Crystal record: Zn4Hg3Se3Te4 (R3m)

Zn4Hg3Se3Te4 was built from Cd4Hg3Se3Te4 (R3m; itself made from CdTe by substitution) by replacing Cd by Zn.

The geometry is from r2SCAN (VASP, 450 eV cutoff) under symmetry constraints. Values from PBEsol (VASP) and the machine-learned potential PET-OMAD-S follow a separate relaxation.

Computing times, on virtual CPUs of a shared AMD EPYC server
Method | k-points | One run
r2SCAN (VASP) | 6×6×6 | 6.2 min on 16 CPUs
PBEsol (VASP) | 6×6×6 | 3 min on 6 CPUs
PET-OMAD-S | n/a | under 1 s on 1 CPU
One run is the wall time to compute the 14-atom cell from scratch, at fixed geometry with those k-points, plus any analysis of its bands, orbitals and charges, which differs between methods.

Method | Formation energy (eV/atom) | Volume per atom (Å³) | Bulk modulus (GPa)
r2SCAN | −0.424 | 28.87 | n/a
PBEsol | −0.311 | 28.28 | n/a
PET-OMAD-S | −0.316 | 28.22 | 48

It has no band gap in r2SCAN.

At 0 K, PET-OMAD-S finds no imaginary vibration at the zone centre.

The crystal is trigonal (R3m). Its primitive cell in POSCAR format:
Zn4Hg3Se3Te4
1.0
4.3178 0 0
-2.1589 -3.7394 0
0 2.4929 -25.0372
Se Zn Te Hg
3 4 4 3
Direct
0.4685 0.9371 0.4056
0.8974 0.7949 0.6923
0.6057 0.2114 0.8172
0.9951 0.9901 0.9852
0.144 0.288 0.4321
0.573 0.146 0.719
0.2815 0.563 0.8445
0.0301 0.0601 0.0902
0.7501 0.5003 0.2504
0.1792 0.3583 0.5375
0.3167 0.6333 0.95
0.7132 0.4264 0.1396
0.4333 0.8666 0.2999
0.8622 0.7243 0.5865